Relaxed structures: FeCoPtNi

In FeCoPtNi, every Fe atom was replaced by Al, Mn or Ru. Each began in the structure of FeCoPtNi, and the atoms and the lattice relaxed within its symmetry.

MnCoPtNi (Pmm2), spin-polarized, relaxed in PBEsol (VASP):
{"group": "Pmm2", "cell": {"a": 2.643, "b": 3.534, "c": 5.183}, "sites": [["Co", "1d", 0.5, 0.5, 0.746], ["Mn", "1a", 0, 0, 0.497], ["Ni", "1d", 0.5, 0.5, 0.261], ["Pt", "1a", 0, 0, 0.996]]}

RuCoPtNi (Pmm2), held on the lattice of FeCoPtNi, spin-polarized, relaxed in PBEsol (VASP):
{"group": "Pmm2", "cell": {"a": 2.611, "b": 3.507, "c": 5.218}, "sites": [["Co", "1d", 0.5, 0.5, 0.7345], ["Ni", "1d", 0.5, 0.5, 0.261], ["Pt", "1a", 0, 0, 0.0012], ["Ru", "1a", 0, 0, 0.5033]]}
